Relaxed structures: Sn2Ge3Si3

In Sn2Ge3Si3, every Si atom was replaced by C or Pb. Each began in the structure of Sn2Ge3Si3, and the atoms and the lattice relaxed within its symmetry.

Sn2Ge3Si3 (P3m1), relaxed in LAK (VASP):
{"group": "P3m1", "cell": {"a": 4.172, "c": 13.679}, "sites": [["Ge", "1a", 0, 0, 0.6459], ["Ge", "1b", "1/3", "2/3", 0.4127], ["Ge", "1c", "2/3", "1/3", 0.3527], ["Si", "1b", "1/3", "2/3", 0.0853], ["Si", "1b", "1/3", "2/3", 0.5906], ["Si", "1b", "1/3", "2/3", 0.9139], ["Sn", "1a", 0, 0, 0.8448], ["Sn", "1c", "2/3", "1/3", 0.1543]]}

Sn2Ge3C3 (P3m1), relaxed in r2SCAN (VASP):
{"group": "P3m1", "cell": {"a": 3.586, "c": 12.167}, "sites": [["C", "1b", "1/3", "2/3", 0.0618], ["C", "1b", "1/3", "2/3", 0.594], ["C", "1b", "1/3", "2/3", 0.9333], ["Ge", "1a", 0, 0, 0.6437], ["Ge", "1b", "1/3", "2/3", 0.4306], ["Ge", "1c", "2/3", "1/3", 0.344], ["Sn", "1a", 0, 0, 0.864], ["Sn", "1c", "2/3", "1/3", 0.1286]]}

Sn2Ge3C3 (P3m1), relaxed in PBE (GPAW):
{"group": "P3m1", "cell": {"a": 3.615, "c": 12.304}, "sites": [["C", "1b", "1/3", "2/3", 0.0601], ["C", "1b", "1/3", "2/3", 0.5952], ["C", "1b", "1/3", "2/3", 0.9343], ["Ge", "1a", 0, 0, 0.644], ["Ge", "1b", "1/3", "2/3", 0.4319], ["Ge", "1c", "2/3", "1/3", 0.3429], ["Sn", "1a", 0, 0, 0.8643], ["Sn", "1c", "2/3", "1/3", 0.1273]]}

Sn2Ge3C3 (P3m1), relaxed in LAK (VASP):
{"group": "P3m1", "cell": {"a": 3.645, "c": 12.343}, "sites": [["C", "1b", "1/3", "2/3", 0.0614], ["C", "1b", "1/3", "2/3", 0.5937], ["C", "1b", "1/3", "2/3", 0.9336], ["Ge", "1a", 0, 0, 0.6438], ["Ge", "1b", "1/3", "2/3", 0.4299], ["Ge", "1c", "2/3", "1/3", 0.3444], ["Sn", "1a", 0, 0, 0.8656], ["Sn", "1c", "2/3", "1/3", 0.1275]]}

Sn2Ge3Pb3 (P3m1), unstable to distortion according to a learned potential, relaxed in PBE (GPAW):
{"group": "P3m1", "cell": {"a": 4.551, "c": 15.15}, "sites": [["Ge", "1a", 0, 0, 0.6459], ["Ge", "1b", "1/3", "2/3", 0.4011], ["Ge", "1c", "2/3", "1/3", 0.3599], ["Pb", "1b", "1/3", "2/3", 0.1011], ["Pb", "1b", "1/3", "2/3", 0.5844], ["Pb", "1b", "1/3", "2/3", 0.9037], ["Sn", "1a", 0, 0, 0.8239], ["Sn", "1c", "2/3", "1/3", 0.18]]}

Sn2Ge3Pb3 (P3m1), unstable to distortion according to a learned potential, relaxed in LAK (VASP):
{"group": "P3m1", "cell": {"a": 4.627, "c": 15.324}, "sites": [["Ge", "1a", 0, 0, 0.6471], ["Ge", "1b", "1/3", "2/3", 0.4015], ["Ge", "1c", "2/3", "1/3", 0.3582], ["Pb", "1b", "1/3", "2/3", 0.1016], ["Pb", "1b", "1/3", "2/3", 0.5855], ["Pb", "1b", "1/3", "2/3", 0.903], ["Sn", "1a", 0, 0, 0.8251], ["Sn", "1c", "2/3", "1/3", 0.1781]]}
